Relaxed structures: Sc3AlN4

Films of Sc3AlN4 with (010) faces were cut to different thicknesses. Each has the bulk's composition, and bare surfaces. Indices refer to the conventional cell of the ordered crystal (C2/m). On the cubic axes of the simpler crystal in which Al and Sc aren't told apart, (010) is of the type {110}. The in-plane lattice was held at the bulk's, and all atoms relaxed.

The (010) surface of Sc3AlN4 (C2/m), 6.2 Å film, relaxed in r2SCAN (VASP):
32
Lattice="5.4145 -0.0037 0 -1.7177 10.1679 0 0 0 17.644" pbc="T T F"
Sc 0.996 2.464 6.508
N 2.715 3.805 6.486
Sc -0.859 5.084 6.478
N 0.982 6.36 6.486
Sc 2.701 7.701 6.508
N 4.284 1.084 6.625
N -0.587 9.08 6.625
Al 2.707 -0.002 7.006
Al 1.848 5.082 7.526
N 0.101 3.839 7.813
N 3.596 6.325 7.813
Sc 3.61 2.546 7.926
Sc 0.087 7.618 7.926
Sc 0 0 7.984
N 1.767 1.327 8.002
N 1.93 8.837 8.002
N 2.789 3.754 9.642
N 0.908 6.411 9.642
Sc 0.945 2.534 9.718
Sc -0.859 5.084 9.66
Sc 2.751 7.63 9.718
N 4.455 1.241 9.831
N -0.758 8.923 9.831
Al 2.707 -0.002 10.118
Al 1.848 5.082 10.638
N 0.271 3.996 11.019
N 3.425 6.168 11.019
Sc 3.56 2.617 11.136
Sc 0.137 7.548 11.136
Sc 0 0 11.166
N 1.841 1.276 11.158
N 1.856 8.889 11.158

The (010) surface of Sc3AlN4 (C2/m), 6.2 Å film, relaxed in PBEsol (VASP):
32
Lattice="5.3808 0 0 -1.7001 10.1073 0 0 0 17.644" pbc="T T F"
Sc 1.007 2.471 6.534
N 2.7 3.79 6.529
Sc -0.85 5.054 6.518
N 0.981 6.317 6.529
Sc 2.673 7.636 6.534
N 4.266 1.09 6.618
N -0.585 9.018 6.618
Al 2.69 0 6.981
Al 1.84 5.054 7.634
N 0.091 3.806 7.85
N 3.589 6.301 7.85
Sc 3.602 2.53 7.941
Sc 0.079 7.577 7.941
Sc 0 0 7.972
N 1.763 1.315 8.019
N 1.918 8.793 8.019
N 2.768 3.739 9.625
N 0.913 6.368 9.625
Sc 0.929 2.524 9.703
Sc -0.85 5.054 9.672
Sc 2.752 7.583 9.703
N 4.439 1.247 9.794
N -0.759 8.86 9.794
Al 2.69 0 10.01
Al 1.84 5.054 10.663
N 0.265 3.964 11.026
N 3.416 6.143 11.026
Sc 0 0 11.126
N 1.831 1.263 11.115
Sc 3.523 2.583 11.11
Sc 0.157 7.524 11.11
N 1.85 8.844 11.115
